Relaxed structures: Cd2Hg2ZnTe5

In Cd2Hg2ZnTe5, every Hg atom was replaced by Be or Mg. Each began in the structure of Cd2Hg2ZnTe5, and the atoms and the lattice relaxed within its symmetry.

Cd2Hg2ZnTe5 (R3m), relaxed in LDA (CP2K):
{"group": "R3m", "cell": {"a": 4.505, "c": 55.341}, "sites": [["Cd", "3a", 0, 0, 0.6009], ["Cd", "3a", 0, 0, 0.798], ["Hg", "3a", 0, 0, 0.0026], ["Hg", "3a", 0, 0, 0.1995], ["Te", "3a", 0, 0, 0.0532], ["Te", "3a", 0, 0, 0.2499], ["Te", "3a", 0, 0, 0.4469], ["Te", "3a", 0, 0, 0.6512], ["Te", "3a", 0, 0, 0.8483], ["Zn", "3a", 0, 0, 0.3996]]}

Cd2Be2ZnTe5 (R3m), relaxed in PBEsol (VASP):
{"group": "R3m", "cell": {"a": 4.264, "c": 53.204}, "sites": [["Be", "3a", 0, 0, 0.001], ["Be", "3a", 0, 0, 0.2007], ["Cd", "3a", 0, 0, 0.6023], ["Cd", "3a", 0, 0, 0.802], ["Te", "3a", 0, 0, 0.0465], ["Te", "3a", 0, 0, 0.2461], ["Te", "3a", 0, 0, 0.4458], ["Te", "3a", 0, 0, 0.6545], ["Te", "3a", 0, 0, 0.8543], ["Zn", "3a", 0, 0, 0.3968]]}

Cd2Mg2ZnTe5 (R3m), relaxed in LDA (CP2K):
{"group": "R3m", "cell": {"a": 4.489, "c": 55.126}, "sites": [["Cd", "3a", 0, 0, 0.601], ["Cd", "3a", 0, 0, 0.7982], ["Mg", "3a", 0, 0, 0.0021], ["Mg", "3a", 0, 0, 0.1995], ["Te", "3a", 0, 0, 0.0526], ["Te", "3a", 0, 0, 0.2498], ["Te", "3a", 0, 0, 0.4469], ["Te", "3a", 0, 0, 0.6516], ["Te", "3a", 0, 0, 0.8489], ["Zn", "3a", 0, 0, 0.3995]]}
